Relaxed structures: Ag14GaSn

One point defect at a time was put into Ag14GaSn: Ag vacancy (site 1 of 7); Ag vacancy (site 6 of 7). The perfect cell has 32 atoms. Its lattice was held, and the atoms relaxed.

Ag14GaSn (Amm2), relaxed in r2SCAN:
{"group": "Amm2", "cell": {"a": 9.437, "b": 5.852, "c": 10.217}, "sites": [["Ag", "2a", 0, 0, 0.4969], ["Ag", "2a", 0, 0, 0.998], ["Ag", "4c", 0.2452, 0, 0.8342], ["Ag", "4c", 0.2508, 0, 0.3317], ["Ag", "4d", 0, 0.2489, 0.248], ["Ag", "4e", 0.5, 0.2484, 0.9202], ["Ag", "8f", 0.2472, 0.247, 0.0822], ["Ga", "2b", 0.5, 0, 0.1722], ["Sn", "2b", 0.5, 0, 0.6697]]}

Ag14GaSn (Amm2), relaxed in PBEsol:
{"group": "Amm2", "cell": {"a": 9.314, "b": 5.8, "c": 10.08}, "sites": [["Ag", "2a", 0, 0, 0.4977], ["Ag", "2a", 0, 0, 0.9986], ["Ag", "4c", 0.2459, 0, 0.834], ["Ag", "4c", 0.2514, 0, 0.3319], ["Ag", "4d", 0, 0.2488, 0.2485], ["Ag", "4e", 0.5, 0.2484, 0.9196], ["Ag", "8f", 0.2477, 0.2471, 0.0823], ["Ga", "2b", 0.5, 0, 0.1713], ["Sn", "2b", 0.5, 0, 0.669]]}

A neutral Ag vacancy (site 1 of 7) in Ag14GaSn (Amm2), 32-atom cell, relaxed in r2SCAN:
{"group": "Pmm2", "cell": {"a": 5.852, "b": 9.437, "c": 10.217}, "sites": [["Ag", "1a", 0, 0, 0.5025], ["Ag", "1c", 0.5, 0, 0.004], ["Ag", "1c", 0.5, 0, 0.5014], ["Ag", "2e", 0.2464, 0, 0.754], ["Ag", "2e", 0.25, 0, 0.2499], ["Ag", "2f", 0.2469, 0.5, 0.0778], ["Ag", "2f", 0.2512, 0.5, 0.5805], ["Ag", "2g", 0, 0.24, 0.1625], ["Ag", "2g", 0, 0.2504, 0.6696], ["Ag", "2h", 0.5, 0.2443, 0.6673], ["Ag", "2h", 0.5, 0.2506, 0.1676], ["Ag", "4i", 0.2442, 0.2408, 0.9197], ["Ag", "4i", 0.2527, 0.2475, 0.4175], ["Ga", "1b", 0, 0.5, 0.8308], ["Ga", "1d", 0.5, 0.5, 0.3259], ["Sn", "1b", 0, 0.5, 0.3298], ["Sn", "1d", 0.5, 0.5, 0.83]]}

A neutral Ag vacancy (site 1 of 7) in Ag14GaSn (Amm2), 32-atom cell, relaxed in PBEsol:
{"group": "Pmm2", "cell": {"a": 5.8, "b": 9.314, "c": 10.08}, "sites": [["Ag", "1a", 0, 0, 0.5017], ["Ag", "1c", 0.5, 0, 0.0027], ["Ag", "1c", 0.5, 0, 0.5009], ["Ag", "2e", 0.2465, 0, 0.7532], ["Ag", "2e", 0.2502, 0, 0.2494], ["Ag", "2f", 0.247, 0.5, 0.0786], ["Ag", "2f", 0.2514, 0.5, 0.5812], ["Ag", "2g", 0, 0.2411, 0.163], ["Ag", "2g", 0, 0.251, 0.6694], ["Ag", "2h", 0.5, 0.2449, 0.6674], ["Ag", "2h", 0.5, 0.2511, 0.1674], ["Ag", "4i", 0.2442, 0.2417, 0.9195], ["Ag", "4i", 0.2525, 0.2479, 0.4173], ["Ga", "1b", 0, 0.5, 0.8311], ["Ga", "1d", 0.5, 0.5, 0.3274], ["Sn", "1b", 0, 0.5, 0.3301], ["Sn", "1d", 0.5, 0.5, 0.8314]]}

A neutral Ag vacancy (site 6 of 7) in Ag14GaSn (Amm2), 32-atom cell, relaxed in r2SCAN:
31
Lattice="0 -5.8524 0 9.4371 0 0 0 0 10.2171" pbc="T T T"
Ag 0 -5.842 0.023
Ag 0 -2.92 0.02
Ag 4.719 -4.389 0.83
Ag 4.719 -1.453 0.818
Ag 2.366 -2.927 1.718
Ag 7.072 -2.927 1.718
Ag 2.334 -0.003 1.699
Ag 7.104 -0.003 1.699
Ag 0 -4.386 2.575
Ag 0 -1.464 2.575
Ga 4.719 -2.97 3.37
Sn 4.719 -0.082 3.486
Ag 2.342 -4.4 4.276
Ag 7.095 -4.4 4.276
Ag 2.37 -1.516 4.294
Ag 7.067 -1.516 4.294
Ag 0 -2.943 5.116
Ag 0 -0.029 5.141
Ag 4.719 -4.322 5.912
Ag 2.315 -2.929 6.792
Ag 7.122 -2.929 6.792
Ag 2.42 -0.019 6.816
Ag 7.017 -0.019 6.816
Ag 0 -4.419 7.687
Ag 0 -1.464 7.669
Sn 4.719 -2.803 8.365
Ga 4.719 -5.747 8.456
Ag 2.356 -4.39 9.373
Ag 7.081 -4.39 9.373
Ag 2.334 -1.431 9.367
Ag 7.103 -1.431 9.367

A neutral Ag vacancy (site 6 of 7) in Ag14GaSn (Amm2), 32-atom cell, relaxed in PBEsol:
31
Lattice="0 -5.8004 0 9.3136 0 0 0 0 10.0797" pbc="T T T"
Ag 0 -5.789 0.015
Ag 0 -2.895 0.012
Ag 4.657 -4.35 0.825
Ag 4.657 -1.441 0.816
Ag 2.34 -2.901 1.695
Ag 6.974 -2.901 1.695
Ag 2.309 -0.003 1.68
Ag 7.004 -0.003 1.68
Ag 0 -4.347 2.532
Ag 0 -1.452 2.533
Ga 4.657 -2.943 3.342
Sn 4.657 -0.081 3.446
Ag 2.314 -4.362 4.216
Ag 6.999 -4.362 4.216
Ag 2.34 -1.501 4.235
Ag 6.973 -1.501 4.235
Ag 0 -2.917 5.042
Ag 0 -0.028 5.064
Ag 4.657 -4.286 5.841
Ag 2.29 -2.904 6.702
Ag 7.024 -2.904 6.702
Ag 2.393 -0.02 6.724
Ag 6.921 -0.02 6.724
Ag 0 -4.38 7.576
Ag 0 -1.451 7.561
Sn 4.657 -2.776 8.258
Ga 4.657 -5.696 8.354
Ag 2.33 -4.349 9.243
Ag 6.983 -4.349 9.243
Ag 2.309 -1.418 9.241
Ag 7.005 -1.418 9.241
